Relaxed structures: Mg2CdS2Te

In Mg2CdS2Te, a fraction x of the Cd atoms was replaced by Ge. Every composition used one cell of 12 atoms with 2 of these sites, and the atoms and the lattice relaxed.

Mg2CdS2Te (Cm), relaxed in r2SCAN (VASP):
{"group": "Cm", "cell": {"a": 6.768, "b": 3.907, "c": 9.622, "beta": 90.01}, "sites": [["Cd", "2a", 0.3333, 0, 0.6878], ["Mg", "2a", 0.1667, 0.5, 0.3022], ["Mg", "2a", 0.5, 0.5, 0.0004], ["S", "2a", 0.1666, 0.5, 0.8581], ["S", "2a", 0.3334, 0, 0.1578], ["Te", "2a", 0, 0, 0.4937]]}

Mg2CdS2Te (Cm), relaxed in PBEsol (VASP):
{"group": "Cm", "cell": {"a": 6.719, "b": 3.867, "c": 9.592, "beta": 90.07}, "sites": [["Cd", "2a", 0.3325, 0, 0.6899], ["Mg", "2a", 0.1675, 0.5, 0.301], ["Mg", "2a", 0.4998, 0.5, 0], ["S", "2a", 0.1663, 0.5, 0.8569], ["S", "2a", 0.334, 0, 0.1569], ["Te", "2a", 0.4999, 0.5, 0.4952]]}

Mg4CdGeS4Te2 (Cm), relaxed in PBEsol (VASP):
{"group": "Cm", "cell": {"a": 20.328, "b": 3.872, "c": 6.685, "beta": 108.96}, "sites": [["Cd", "2a", 0.1513, 0.5, 0.9891], ["Ge", "2a", 0.1623, 0, 0.4916], ["Mg", "2a", 0.0016, 0, 0.0027], ["Mg", "2a", 0.0024, 0.5, 0.5013], ["Mg", "2a", 0.3493, 0.5, 0.5163], ["Mg", "2a", 0.3528, 0, 0.0192], ["S", "2a", 0.0693, 0, 0.7378], ["S", "2a", 0.0701, 0.5, 0.2319], ["S", "2a", 0.4191, 0, 0.7512], ["S", "2a", 0.4207, 0.5, 0.2536], ["Te", "2a", 0.2485, 0.5, 0.7528], ["Te", "2a", 0.2525, 0, 0.2525]]}

Mg2GeS2Te (Cm), relaxed in r2SCAN (VASP):
{"group": "Cm", "cell": {"a": 6.749, "b": 3.896, "c": 9.66, "beta": 90.01}, "sites": [["Ge", "2a", 0.3334, 0, 0.3161], ["Mg", "2a", 0.1666, 0.5, 0.7056], ["Mg", "2a", 0.4999, 0.5, 0.009], ["S", "2a", 0.1667, 0.5, 0.1364], ["S", "2a", 0.3334, 0, 0.8356], ["Te", "2a", 0.0001, 0, 0.4974]]}

Mg2GeS2Te (Cm), relaxed in PBEsol (VASP):
{"group": "Cm", "cell": {"a": 6.704, "b": 3.872, "c": 9.536, "beta": 90.02}, "sites": [["Ge", "2a", 0.1669, 0.5, 0.6875], ["Mg", "2a", 0.3336, 0, 0.2979], ["Mg", "2a", 0.4996, 0.5, 0.9936], ["S", "2a", 0.1669, 0.5, 0.1607], ["S", "2a", 0.3329, 0, 0.8581], ["Te", "2a", 0, 0, 0.5023]]}
